Crystal record: YScCu2Ga2 (P-3m1)

The starting structure is a calculated one from the Alexandria database (agm004752733).

Our DFT code relaxed the cell in r2SCAN, with our DFT code's soft PAW datasets, plane waves to 500 eV, Gaussian smearing of 0.1 eV. A copy was also relaxed with PBEsol (our DFT code).

Computing times, on virtual CPUs of a shared AMD EPYC server
Method | k-points | One run
r2SCAN (our DFT code) | 10×10×6 | 52 s on 1 CPU
PBEsol (our DFT code) | 10×10×6 | 28 s on 1 CPU
MGGAC (VASP) | 10×10×6 | not given
r2SCAN+SOC (our DFT code) | 10×10×6 | 66 s on 2 CPUs
HSE06 (our DFT code) | 8×8×5 | 42 s on 4 CPUs
HSE03 (our DFT code) | 8×8×5 | 38 s on 4 CPUs
One run is the wall time to compute the 6-atom cell from scratch, at fixed geometry with those k-points, plus any analysis of its bands, orbitals and charges, which differs between methods.

The plasma energy is the unscreened one, from the bands' slopes on the Fermi surface, which was sampled on a fine grid of its own, and not on the k-mesh. It is not the plasmon's energy, which is shifted by transitions between bands. Among metals that have been measured, Drude fits to optical data mostly come within 10% of such values for simple and noble metals. They are up to about 40% lower for transition metals and their compounds, and lower still for strongly correlated ones. The mean over directions is a root mean square. The product ρλ of resistivity and mean free path follows from the Fermi surface alone, which was sampled on a fine grid of its own, and not on the k-mesh. It assumes one mean free path λ for all electrons, and gives neither ρ nor λ by itself. The smaller it is, the less resistivity a thin film's or wire's surfaces add. As a guide to real films it is rough: among metals that have been measured, fits to resistivity against thickness match it for some, and are larger for most, at times tenfold. The mean over directions is a harmonic one.

The crystal is trigonal (P-3m1). Its primitive cell in POSCAR format:
YScCu2Ga2
1.0
4.2584 0 0
-2.1292 3.6879 0
0 0 6.7905
Sc Cu Ga Y
1 2 2 1
Direct
0 0 0.5
0.3333 0.6667 0.2943
0.6667 0.3333 0.7057
0.3333 0.6667 0.715
0.6667 0.3333 0.285
0 0 0

At 0 K, PBEsol finds no imaginary vibration in a supercell of 192 atoms.

Property | r2SCAN | PBEsol
Formation energy (eV/atom) | −0.593 | −0.558
Volume per atom (Å³) | 17.77 | 17.34
Drude plasma energy (mean over directions), in eV | 4.04 | 4.07
Resistivity times mean free path, ρλ (mean over directions), in 10⁻¹⁶ Ω m² | 18.1 | 15.8

It has no band gap in r2SCAN. It has none in HSE06 or HSE03 either.